Computed properties of Tl2ClBr (Imma)

Tl2ClBr was modelled from Tl2ClBr (R-3m; itself made from NaCl by substitution) by rearranging the Cl and Br atoms into a pattern of space group Imma.

Structure relaxed by PBEsol in the program GPAW. Also run on that structure: the hybrid HSE06@PBE (GPAW) and TPSS (VASP). Relaxed separately: the machine-learned potential PET-OMAD-S.

Computing times, on virtual CPUs of a shared server
Method | k-points | One run
PBEsol (GPAW) | 3×3×3 | 6.2 min on 8 CPUs
TPSS (VASP) | 3×3×3 | not given
HSE06@PBE (GPAW) | 2×2×2 | 7 min on 6 CPUs
PET-OMAD-S | n/a | under 1 s on 1 CPU
One run is the wall time to compute the 16-atom cell from scratch, at fixed geometry with those k-points, plus any analysis of its bands, orbitals and charges, which differs between methods.

Spin-orbit coupling is left out of the properties listed below, though the crystal holds Tl. The formation energy's elemental references include the Br2 molecule.

Orthorhombic, Imma (No. 74), with a = 9.103 Å, b = 12.867 Å, c = 9.098 Å
Cl 4d (1/4, 1/4, 3/4), 4a (0, 0, 0)
Br 4b (0, 0, 1/2), 4c (1/4, 1/4, 1/4)
Tl 8g (1/4, 0.0040, 3/4), 4e (0, 1/4, 0.508), 4e (0, 3/4, 0.007)

Band gap (eV): PBEsol gives 1.75, HSE06@PBE gives 2.48, TPSS gives 2.10
Formation energy (eV/atom): PBEsol gives −0.912, PET-OMAD-S gives −0.916
Volume per atom (Å³): PBEsol gives 33.30, PET-OMAD-S gives 33.45
Bulk modulus (GPa): PET-OMAD-S gives 21
Harmonic-mean electron mass (m_e): PBEsol gives 0.332
Harmonic-mean hole mass (m_e): PBEsol gives 0.34

In PBEsol the gap is direct in this ordered cell; the valence edge is mainly Br p and Tl s; the conduction edge is mainly Tl p.

At 0 K, PET-OMAD-S finds no imaginary vibration at the zone centre. In PBEsol another ordering, of space group R-3m, lies 3 meV/atom lower.